Relaxed structures: Hf2ZrTiO8

In Hf2ZrTiO8, every Ti atom was replaced by Si, Ge or Nb. Each began in the structure of Hf2ZrTiO8, and the atoms and the lattice relaxed within its symmetry.

Hf2ZrSiO8 (C222), relaxed in r2SCAN (VASP):
{"group": "C222", "cell": {"a": 5.451, "b": 10.03, "c": 5.488}, "sites": [["Hf", "4k", 0.25, 0.25, 0.7599], ["O", "4g", 0, 0.317, 0], ["O", "4h", 0, 0.2055, 0.5], ["O", "8l", 0.2344, 0.4663, 0.7702], ["Si", "2b", 0, 0.5, 0], ["Zr", "2d", 0, 0, 0.5]]}

Hf2ZrSiO8 (C222), relaxed in PBEsol (VASP):
{"group": "C222", "cell": {"a": 5.448, "b": 10.026, "c": 5.481}, "sites": [["Hf", "4k", 0.25, 0.25, 0.7592], ["O", "4g", 0, 0.317, 0], ["O", "4h", 0, 0.2052, 0.5], ["O", "8l", 0.2352, 0.4659, 0.7693], ["Si", "2b", 0, 0.5, 0], ["Zr", "2d", 0, 0, 0.5]]}

Hf2ZrGeO8 (C222), relaxed in r2SCAN (VASP):
{"group": "C222", "cell": {"a": 5.521, "b": 10.268, "c": 5.538}, "sites": [["Ge", "2b", 0, 0.5, 0], ["Hf", "4k", 0.25, 0.25, 0.756], ["O", "4g", 0, 0.3087, 0], ["O", "4h", 0, 0.2029, 0.5], ["O", "8l", 0.2401, 0.4595, 0.7633], ["Zr", "2d", 0, 0, 0.5]]}

Hf2ZrGeO8 (C222), relaxed in PBEsol (VASP):
{"group": "C222", "cell": {"a": 5.515, "b": 10.277, "c": 5.529}, "sites": [["Ge", "2b", 0, 0.5, 0], ["Hf", "4k", 0.25, 0.25, 0.7554], ["O", "4g", 0, 0.3087, 0], ["O", "4h", 0, 0.2023, 0.5], ["O", "8l", 0.2409, 0.4589, 0.7625], ["Zr", "2d", 0, 0, 0.5]]}

Hf2ZrNbO8 (C222), relaxed in r2SCAN (VASP):
{"group": "C222", "cell": {"a": 5.652, "b": 10.388, "c": 5.642}, "sites": [["Hf", "4k", 0.25, 0.25, 0.7496], ["Nb", "2b", 0, 0.5, 0], ["O", "4g", 0, 0.2998, 0], ["O", "4h", 0, 0.2061, 0.5], ["O", "8l", 0.2472, 0.453, 0.7552], ["Zr", "2d", 0, 0, 0.5]]}

Hf2ZrNbO8 (C222), relaxed in PBEsol (VASP):
{"group": "C222", "cell": {"a": 5.637, "b": 10.337, "c": 5.633}, "sites": [["Hf", "4k", 0.25, 0.25, 0.75], ["Nb", "2b", 0, 0.5, 0], ["O", "4g", 0, 0.2992, 0], ["O", "4h", 0, 0.2057, 0.5], ["O", "8l", 0.2465, 0.4542, 0.7555], ["Zr", "2d", 0, 0, 0.5]]}

Hf2ZrSiO8 (C222), held on the lattice of Hf2ZrTiO8, relaxed in r2SCAN (VASP):
{"group": "C222", "cell": {"a": 5.566, "b": 10.337, "c": 5.575}, "sites": [["Hf", "4k", 0.25, 0.25, 0.7594], ["O", "4g", 0, 0.3171, 0], ["O", "4h", 0, 0.2019, 0.5], ["O", "8l", 0.234, 0.4623, 0.77], ["Si", "2b", 0, 0.5, 0], ["Zr", "2d", 0, 0, 0.5]]}

Hf2ZrSiO8 (C222), held on the lattice of Hf2ZrTiO8, relaxed in PBEsol (VASP):
{"group": "C222", "cell": {"a": 5.552, "b": 10.318, "c": 5.561}, "sites": [["Hf", "4k", 0.25, 0.25, 0.7586], ["O", "4g", 0, 0.3174, 0], ["O", "4h", 0, 0.2018, 0.5], ["O", "8l", 0.2351, 0.4621, 0.7689], ["Si", "2b", 0, 0.5, 0], ["Zr", "2d", 0, 0, 0.5]]}
